Relaxed structures: WMo5

In WMo5, a fraction x of the W atoms was replaced by Ta. Every composition used one cell of 12 atoms with 2 of these sites, and the atoms and the lattice relaxed.

TaMo5 (P4/mmm), relaxed in PBEsol (VASP):
{"group": "P4/mmm", "cell": {"a": 3.153, "c": 9.471}, "sites": [["Mo", "1d", 0.5, 0.5, 0.5], ["Mo", "2g", 0, 0, 0.3348], ["Mo", "2h", 0.5, 0.5, 0.172], ["Ta", "1a", 0, 0, 0]]}
